Cubic MgRhSb from first principles

The starting structure is a calculated one, made by putting other elements into a structure from the Materials Project or the Crystallography Open Database and relaxing it with the learned potential PET-OMat.

The geometry is from r2SCAN (our DFT code, 500 eV cutoff) under symmetry constraints. Single-point runs followed with the hybrid HSE06 (our DFT code). Values from PBEsol (our DFT code) and the machine-learned potential PET-OMat-S follow a separate relaxation.

Computing times, on virtual CPUs of a shared AMD EPYC server
Method | k-points | One run
r2SCAN (our DFT code) | 11×11×11 | 20 s on 1 CPU
r2SCAN (VASP) | 11×11×11 | not given
PBEsol (our DFT code) | 11×11×11 | 16 s on 1 CPU
r2SCAN+SOC (our DFT code) | 11×11×11 | 46 s on 1 CPU
r2SCAN-L (VASP) | 11×11×11 | not given
HSE06 (our DFT code) | 10×10×10 | 39 s on 6 CPUs
HISS (our DFT code) | 10×10×10 | 43 s on 6 CPUs
PET-OMat-S | n/a | under 1 s on 1 CPU
One run is the wall time to compute the 3-atom cell from scratch, at fixed geometry with those k-points, plus any analysis of its bands, orbitals and charges, which differs between methods.

The Fermi velocity is from interpolated bands, which at times puts it 10 to 20% too low. HSE06 tends to make a metal's bands too wide and its moments too large, so a GGA is often nearer to measurement. The density of states is a broadened average over interpolated bands, and can be 20% or more from the value at the Fermi level itself.

The crystal is cubic (F-43m). Its primitive cell in extended XYZ format, in Å:
3
Lattice="0 3.1009 3.1009 3.1009 0 3.1009 3.1009 3.1009 0" pbc="T T T"
Mg 0 0 0
Rh 4.651 4.651 4.651
Sb 3.101 3.101 3.101

Property | r2SCAN | HSE06 | PBEsol | PET-OMat-S
Formation energy (eV/atom) | −0.572 | n/a | −0.501 | −0.508
Volume per atom (Å³) | 19.88 | n/a | 19.65 | 20.36
Bulk modulus (GPa) | n/a | n/a | 107 | 91
Density of states at E_F (states/eV per atom) | 0.56 | 0.47 | 0.58 | n/a
Shear modulus (GPa) | n/a | n/a | 37 | 33
Debye temperature from elasticity (K) | n/a | n/a | 286 | 269
Highest phonon at Γ (cm⁻¹) | n/a | n/a | 249 | 239
Mean Fermi velocity (10⁵ m/s) | 7.6 | 9.1 | 7.3 | n/a

It has no band gap in r2SCAN. It has none in HSE06 or HISS either.

At 0 K, PBEsol finds no imaginary vibration at the zone centre.